Relaxed structures: TaNb2VC3

One point defect at a time was put into TaNb2VC3: Nb vacancy (3-fold site); Ta vacancy. The perfect cell has 28 atoms. Its lattice was held, and the atoms relaxed.

A neutral Nb vacancy (3-fold site) in TaNb2VC3 (R3m), 28-atom cell, relaxed in PBE:
{"group": "R3m", "cell": {"a": 6.214, "c": 29.893}, "sites": [["C", "3a", 0, 0, 0.2593], ["C", "3a", 0, 0, 0.5008], ["C", "3a", 0, 0, 0.744], ["C", "9b", 0.0003, 0.5001, 0.501], ["C", "9b", 0.0028, 0.5014, 0.7448], ["C", "9b", 0.1679, 0.3358, 0.5899], ["Nb", "3a", 0, 0, 0.127], ["Nb", "9b", 0.004, 0.502, 0.1211], ["Nb", "9b", 0.171, 0.3419, 0.7061], ["Ta", "3a", 0, 0, 0.8765], ["Ta", "9b", 0.1668, 0.3336, 0.2127], ["V", "3a", 0, 0, 0.6232], ["V", "9b", 0.0087, 0.5043, 0.6236]]}

A neutral Ta vacancy in TaNb2VC3 (R3m), 28-atom cell, relaxed in PBE:
{"group": "R3m", "cell": {"a": 6.214, "c": 29.893}, "sites": [["C", "3a", 0, 0, 0.2565], ["C", "3a", 0, 0, 0.5015], ["C", "3a", 0, 0, 0.7458], ["C", "9b", 0.0108, 0.5054, 0.2594], ["C", "9b", 0.1673, 0.3346, 0.0786], ["C", "9b", 0.1679, 0.3357, 0.8346], ["Nb", "3a", 0, 0, 0.1203], ["Nb", "3a", 0, 0, 0.372], ["Nb", "9b", 0.0009, 0.5005, 0.3725], ["Nb", "9b", 0.1675, 0.335, 0.4588], ["Ta", "9b", 0.0069, 0.5034, 0.876], ["V", "3a", 0, 0, 0.6237], ["V", "9b", 0.0092, 0.5046, 0.6204]]}
